Crystal record: Sn3ZnS4 (R-3m)

This crystal was derived from Sn3ZnTe4 (R-3m; itself made from Pb3CdSe4 by substitution) by replacing Te by S.

How was it computed?
Structure relaxed by r2SCAN in our DFT code. Relaxed separately: the hybrid HSE06 (our DFT code), PBEsol (our DFT code) and the machine-learned potential PET-MAD-S 1.6.

Computing times, on virtual CPUs of a shared AMD EPYC server
Method | k-points | One run
r2SCAN (our DFT code) | 12×12×12 | 2.5 min on 1 CPU
r2SCAN (VASP) | 12×12×12 | not given
PBEsol (our DFT code) | 12×12×12 | 94 s on 1 CPU
r2SCAN+SOC (our DFT code) | 12×12×12 | 3.8 min on 6 CPUs
HSE06 (our DFT code) | 10×10×10 | 68 s on 16 CPUs
PET-MAD-S 1.6 | n/a | under 1 s on 1 CPU
One run is the wall time to compute the 8-atom cell from scratch, at fixed geometry with those k-points, plus any analysis of its bands, orbitals and charges, which differs between methods.

A machine-learned potential finds that this structure, once disturbed, distorts and gains at least 99 meV per atom. The formation energy's elemental references include the S8 molecule. HSE06 tends to make a metal's bands too wide and its moments too large, so a GGA is often nearer to measurement. The density of states is a broadened average over interpolated bands, and can be 20% or more from the value at the Fermi level itself.

Where are the atoms?
data_Sn3ZnS4
_symmetry_space_group_name_H-M 'R-3m'
_symmetry_Int_Tables_number 166
_cell_length_a 3.974
_cell_length_b 3.974
_cell_length_c 39.211
_cell_angle_alpha 90
_cell_angle_beta 90
_cell_angle_gamma 120
loop_
_atom_site_label
_atom_site_fract_x
_atom_site_fract_y
_atom_site_fract_z
Zn1 0 0 0
Sn1 0 0 0.255
Sn2 0 0 0.5
S1 0 0 0.1224
S2 0 0 0.367

What does the calculation predict?
Formation energy (eV/atom): r2SCAN gives −0.432, HSE06 gives −0.380, PBEsol gives −0.450, PET-MAD-S 1.6 gives −0.461
Volume per atom (Å³): r2SCAN gives 22.34, HSE06 gives 22.40, PBEsol gives 21.60, PET-MAD-S 1.6 gives 22.27
Density of states at E_F (states/eV per atom): r2SCAN gives 0.07, HSE06 gives 0.03, PBEsol gives 0.09

It has no band gap in r2SCAN. It has none in HSE06 either.

What is known of its stability?
At 0 K, PET-MAD-S 1.6 finds it unstable, with imaginary vibration at the zone centre (down to 83i cm⁻¹).